NaAg2BiTe4 (I-42m)

This crystal was built from KAg2SbTe4 (I-42m; itself made from KAg2SbS4 by substitution) by replacing K by Na, then replacing Sb by Bi.

How was it computed?
We optimised the atoms and lattice with plane-wave PBEsol in GPAW, keeping the symmetry. We then ran the hybrid B3LYP (VASP) on the result.

Computing times, on virtual CPUs of a shared server
Method | k-points | One run
PBEsol (GPAW) | 6×6×6 | 3.1 min on 2 CPUs
r2SCAN (VASP) | 6×6×6 | not given
B3LYP (VASP) | 3×3×3 | not given
One run is the wall time to compute the 8-atom cell from scratch, at fixed geometry with those k-points, plus any analysis of its bands, orbitals and charges, which differs between methods.

Spin-orbit coupling is left out of the properties listed below, though the crystal holds Bi and Te. A review of the runs doubts the band gap from B3LYP (VASP), as the run may have ended in a false, metastable or unconverged electronic or spin state.

Where are the atoms?
data_NaAg2BiTe4
_symmetry_space_group_name_H-M 'I-42m'
_symmetry_Int_Tables_number 121
_cell_length_a 6.837
_cell_length_b 6.837
_cell_length_c 11.993
_cell_angle_alpha 90
_cell_angle_beta 90
_cell_angle_gamma 90
loop_
_atom_site_label
_atom_site_fract_x
_atom_site_fract_y
_atom_site_fract_z
Na1 0 0 0
Ag1 0 0.5 0.25
Bi1 0 0 0.5
Te1 0.2625 0.2625 0.1455

Na has 4 Te at 3.08 Å; Ag has 4 Te at 2.73 Å; Bi has 4 Te at 2.88 Å.

What does the calculation predict?
Property | Method and value
Band gap (eV) | PBEsol gives 0.00, B3LYP gives 0.28
Formation energy (eV/atom) | PBEsol gives −0.092
Volume per atom (Å³) | PBEsol gives 35.04

It has no band gap in PBEsol. Local-orbital PBE in the program CP2K disagrees on the volume per atom, giving 37.56 Å³. The machine-learned potential PET-OMAD-S+D3(BJ) has no result, as its cell changes shape by over a third as it relaxes.